Relaxed structures: MgCd3Se3Te

In MgCd3Se3Te, one Se atom in 12 (site 3 of 3) was replaced by Cl, As or Br. All runs used one cell of 32 atoms, in which the atoms and the lattice relaxed.

MgCd3Se3Te (P3m1), relaxed in r2SCAN (our DFT code):
{"group": "P3m1", "cell": {"a": 4.389, "c": 14.306}, "sites": [["Cd", "1b", "1/3", "2/3", 0.2603], ["Cd", "1b", "1/3", "2/3", 0.7496], ["Cd", "1c", "2/3", "1/3", 0.5041], ["Mg", "1c", "2/3", "1/3", 0.9844], ["Se", "1b", "1/3", "2/3", 0.4459], ["Se", "1b", "1/3", "2/3", 0.9361], ["Se", "1c", "2/3", "1/3", 0.6906], ["Te", "1c", "2/3", "1/3", 0.1808]]}

MgCd3Se3Te (P3m1), relaxed in GAM (VASP):
{"group": "P3m1", "cell": {"a": 4.5, "c": 14.725}, "sites": [["Cd", "1a", 0, 0, 0.2581], ["Cd", "1a", 0, 0, 0.7517], ["Cd", "1c", "2/3", "1/3", 0.504], ["Mg", "1c", "2/3", "1/3", 0.9853], ["Se", "1a", 0, 0, 0.4443], ["Se", "1a", 0, 0, 0.9382], ["Se", "1c", "2/3", "1/3", 0.6908], ["Te", "1c", "2/3", "1/3", 0.1794]]}

Cl substituting for Se (site 3 of 3) in MgCd3Se3Te (P3m1), 1 in 12, relaxed in r2SCAN (our DFT code):
{"group": "P3m1", "cell": {"a": 8.828, "c": 14.315}, "sites": [["Cd", "1a", 0, 0, 0.4901], ["Cd", "1c", "2/3", "1/3", 0.2575], ["Cd", "1c", "2/3", "1/3", 0.7537], ["Cd", "3d", 0.1669, 0.3337, 0.2617], ["Cd", "3d", 0.1741, 0.3482, 0.7499], ["Cd", "3d", 0.5019, 0.0039, 0.5022], ["Cl", "1a", 0, 0, 0.6905], ["Mg", "1a", 0, 0, 0.9862], ["Mg", "3d", 0.0004, 0.5002, 0.9853], ["Se", "1c", "2/3", "1/3", 0.4433], ["Se", "1c", "2/3", "1/3", 0.9395], ["Se", "3d", 0.1659, 0.3318, 0.9358], ["Se", "3d", 0.1678, 0.3355, 0.448], ["Se", "3d", 0.5023, 0.0045, 0.6901], ["Te", "1a", 0, 0, 0.1828], ["Te", "3d", 0.0018, 0.5009, 0.1815]]}

Cl substituting for Se (site 3 of 3) in MgCd3Se3Te (P3m1), 1 in 12, relaxed in PBEsol (our DFT code):
{"group": "P3m1", "cell": {"a": 8.767, "c": 14.181}, "sites": [["Cd", "1a", 0, 0, 0.4907], ["Cd", "1c", "2/3", "1/3", 0.257], ["Cd", "1c", "2/3", "1/3", 0.7538], ["Cd", "3d", 0.1667, 0.3335, 0.2622], ["Cd", "3d", 0.1741, 0.3482, 0.7492], ["Cd", "3d", 0.5021, 0.0042, 0.5018], ["Cl", "1a", 0, 0, 0.6907], ["Mg", "1a", 0, 0, 0.9861], ["Mg", "3d", 0.0009, 0.5004, 0.985], ["Se", "1c", "2/3", "1/3", 0.4431], ["Se", "1c", "2/3", "1/3", 0.9396], ["Se", "3d", 0.1658, 0.3317, 0.9351], ["Se", "3d", 0.1678, 0.3356, 0.4485], ["Se", "3d", 0.5025, 0.005, 0.6898], ["Te", "1a", 0, 0, 0.1838], ["Te", "3d", 0.0023, 0.5012, 0.1824]]}

Cl substituting for Se (site 3 of 3) in MgCd3Se3Te (P3m1), 1 in 12, relaxed in GAM (VASP):
{"group": "P3m1", "cell": {"a": 9.039, "c": 14.805}, "sites": [["Cd", "1a", 0, 0, 0.4911], ["Cd", "1c", "2/3", "1/3", 0.2549], ["Cd", "1c", "2/3", "1/3", 0.7549], ["Cd", "3d", 0.1663, 0.3326, 0.2588], ["Cd", "3d", 0.1756, 0.3511, 0.7538], ["Cd", "3d", 0.5019, 0.0039, 0.5025], ["Cl", "1a", 0, 0, 0.6918], ["Mg", "1a", 0, 0, 0.9857], ["Mg", "3d", 0.5004, 0.0008, 0.9876], ["Se", "1c", "2/3", "1/3", 0.441], ["Se", "1c", "2/3", "1/3", 0.9403], ["Se", "3d", 0.1663, 0.3325, 0.9381], ["Se", "3d", 0.1674, 0.3349, 0.4452], ["Se", "3d", 0.5018, 0.0036, 0.6898], ["Te", "1a", 0, 0, 0.1794], ["Te", "3d", 0.0018, 0.5009, 0.1801]]}

As substituting for Se (site 3 of 3) in MgCd3Se3Te (P3m1), 1 in 12, relaxed in r2SCAN (our DFT code):
{"group": "P3m1", "cell": {"a": 8.725, "c": 14.428}, "sites": [["As", "1a", 0, 0, 0.6893], ["Cd", "1a", 0, 0, 0.511], ["Cd", "1c", "2/3", "1/3", 0.2665], ["Cd", "1c", "2/3", "1/3", 0.7458], ["Cd", "3d", 0.0035, 0.5017, 0.5066], ["Cd", "3d", 0.1615, 0.3229, 0.7497], ["Cd", "3d", 0.1671, 0.3343, 0.262], ["Mg", "1a", 0, 0, 0.981], ["Mg", "3d", 0.5004, 0.0008, 0.982], ["Se", "1c", "2/3", "1/3", 0.4483], ["Se", "1c", "2/3", "1/3", 0.9329], ["Se", "3d", 0.0031, 0.5015, 0.6912], ["Se", "3d", 0.1666, 0.3332, 0.4436], ["Se", "3d", 0.1674, 0.3349, 0.9368], ["Te", "1a", 0, 0, 0.1788], ["Te", "3d", 0.5012, 0.0025, 0.1793]]}

As substituting for Se (site 3 of 3) in MgCd3Se3Te (P3m1), 1 in 12, relaxed in PBEsol (our DFT code):
{"group": "P3m1", "cell": {"a": 8.665, "c": 14.294}, "sites": [["As", "1a", 0, 0, 0.6893], ["Cd", "1a", 0, 0, 0.5104], ["Cd", "1c", "2/3", "1/3", 0.2671], ["Cd", "1c", "2/3", "1/3", 0.7448], ["Cd", "3d", 0.0036, 0.5018, 0.5064], ["Cd", "3d", 0.1616, 0.3233, 0.7494], ["Cd", "3d", 0.1671, 0.3341, 0.262], ["Mg", "1a", 0, 0, 0.9802], ["Mg", "3d", 0.5006, 0.0012, 0.982], ["Se", "1c", "2/3", "1/3", 0.4491], ["Se", "1c", "2/3", "1/3", 0.9319], ["Se", "3d", 0.0033, 0.5017, 0.6912], ["Se", "3d", 0.1665, 0.333, 0.444], ["Se", "3d", 0.1676, 0.3352, 0.9363], ["Te", "1a", 0, 0, 0.1792], ["Te", "3d", 0.5014, 0.0028, 0.1803]]}

As substituting for Se (site 3 of 3) in MgCd3Se3Te (P3m1), 1 in 12, relaxed in GAM (VASP):
{"group": "P3m1", "cell": {"a": 8.954, "c": 14.855}, "sites": [["As", "1a", 0, 0, 0.6903], ["Cd", "1a", 0, 0, 0.5124], ["Cd", "1c", "2/3", "1/3", 0.2617], ["Cd", "1c", "2/3", "1/3", 0.7473], ["Cd", "3d", 0.0023, 0.5011, 0.5052], ["Cd", "3d", 0.1619, 0.3238, 0.7514], ["Cd", "3d", 0.1669, 0.3339, 0.261], ["Mg", "1a", 0, 0, 0.9833], ["Mg", "3d", 0.5002, 0.0004, 0.9831], ["Se", "1c", "2/3", "1/3", 0.4444], ["Se", "1c", "2/3", "1/3", 0.9353], ["Se", "3d", 0.0022, 0.5011, 0.6903], ["Se", "3d", 0.1665, 0.333, 0.4427], ["Se", "3d", 0.1672, 0.3345, 0.9392], ["Te", "1a", 0, 0, 0.1786], ["Te", "3d", 0.5004, 0.0008, 0.1783]]}

Br substituting for Se (site 3 of 3) in MgCd3Se3Te (P3m1), 1 in 12, relaxed in r2SCAN (our DFT code):
{"group": "P3m1", "cell": {"a": 8.845, "c": 14.366}, "sites": [["Br", "1a", 0, 0, 0.6904], ["Cd", "1a", 0, 0, 0.4817], ["Cd", "1c", "2/3", "1/3", 0.2592], ["Cd", "1c", "2/3", "1/3", 0.7542], ["Cd", "3d", 0.1673, 0.3345, 0.2605], ["Cd", "3d", 0.1786, 0.3573, 0.7526], ["Cd", "3d", 0.5017, 0.0033, 0.5018], ["Mg", "1a", 0, 0, 0.9863], ["Mg", "3d", 0.5002, 0.0003, 0.9864], ["Se", "1c", "2/3", "1/3", 0.4442], ["Se", "1c", "2/3", "1/3", 0.9396], ["Se", "3d", 0.1664, 0.3329, 0.9373], ["Se", "3d", 0.1686, 0.3371, 0.4462], ["Se", "3d", 0.5025, 0.005, 0.6897], ["Te", "1a", 0, 0, 0.1825], ["Te", "3d", 0.0004, 0.5002, 0.1816]]}

Br substituting for Se (site 3 of 3) in MgCd3Se3Te (P3m1), 1 in 12, relaxed in PBEsol (our DFT code):
{"group": "P3m1", "cell": {"a": 8.784, "c": 14.227}, "sites": [["Br", "1a", 0, 0, 0.6904], ["Cd", "1a", 0, 0, 0.4831], ["Cd", "1c", "2/3", "1/3", 0.2589], ["Cd", "1c", "2/3", "1/3", 0.7542], ["Cd", "3d", 0.1671, 0.3343, 0.2609], ["Cd", "3d", 0.1784, 0.3569, 0.7518], ["Cd", "3d", 0.5017, 0.0034, 0.5014], ["Mg", "1a", 0, 0, 0.9861], ["Mg", "3d", 0.0001, 0.5, 0.986], ["Se", "1c", "2/3", "1/3", 0.4442], ["Se", "1c", "2/3", "1/3", 0.9395], ["Se", "3d", 0.1664, 0.3328, 0.9366], ["Se", "3d", 0.1685, 0.337, 0.4467], ["Se", "3d", 0.5027, 0.0054, 0.6895], ["Te", "1a", 0, 0, 0.1835], ["Te", "3d", 0.0007, 0.5004, 0.1826]]}

Br substituting for Se (site 3 of 3) in MgCd3Se3Te (P3m1), 1 in 12, relaxed in GAM (VASP):
{"group": "P3m1", "cell": {"a": 9.059, "c": 14.861}, "sites": [["Br", "1a", 0, 0, 0.6902], ["Cd", "1a", 0, 0, 0.4826], ["Cd", "1c", "2/3", "1/3", 0.2574], ["Cd", "1c", "2/3", "1/3", 0.7561], ["Cd", "3d", 0.1668, 0.3336, 0.2575], ["Cd", "3d", 0.1794, 0.3589, 0.7557], ["Cd", "3d", 0.5015, 0.003, 0.5024], ["Mg", "1a", 0, 0, 0.9859], ["Mg", "3d", 0.5006, 0.0012, 0.9889], ["Se", "1c", "2/3", "1/3", 0.4425], ["Se", "1c", "2/3", "1/3", 0.941], ["Se", "3d", 0.1668, 0.3336, 0.9392], ["Se", "3d", 0.1683, 0.3365, 0.4433], ["Se", "3d", 0.5019, 0.0039, 0.6899], ["Te", "1a", 0, 0, 0.1792], ["Te", "3d", 0.0001, 0.5001, 0.1805]]}
